Relaxed structures: Na2AuAs

In Na2AuAs, every Na atom was replaced by Li, K or Cs. Each began in the structure of Na2AuAs, and the atoms and the lattice relaxed within its symmetry.

Na2AuAs (Cmcm), relaxed in r2SCAN:
{"group": "Cmcm", "cell": {"a": 8.791, "b": 7.082, "c": 5.772}, "sites": [["As", "4c", 0, 0.2898, 0.75], ["Au", "4a", 0, 0, 0], ["Na", "8g", 0.1793, 0.3463, 0.25]]}

Na2AuAs (Cmcm), relaxed in PBEsol:
{"group": "Cmcm", "cell": {"a": 8.813, "b": 7.042, "c": 5.721}, "sites": [["As", "4c", 0, 0.2911, 0.75], ["Au", "4a", 0, 0, 0], ["Na", "8g", 0.18, 0.3457, 0.25]]}

Li2AuAs (Cmcm), relaxed in PBEsol (doubtful: two programs disagree under PBEsol):
{"group": "Cmcm", "cell": {"a": 7.697, "b": 6.494, "c": 5.436}, "sites": [["As", "4c", 0, 0.3239, 0.75], ["Au", "4a", 0, 0, 0], ["Li", "8g", 0.1844, 0.3348, 0.25]]}

K2AuAs (Cmcm), relaxed in r2SCAN:
{"group": "Cmcm", "cell": {"a": 9.945, "b": 7.585, "c": 6.253}, "sites": [["As", "4c", 0, 0.2581, 0.75], ["Au", "4a", 0, 0, 0], ["K", "8g", 0.1718, 0.3475, 0.25]]}
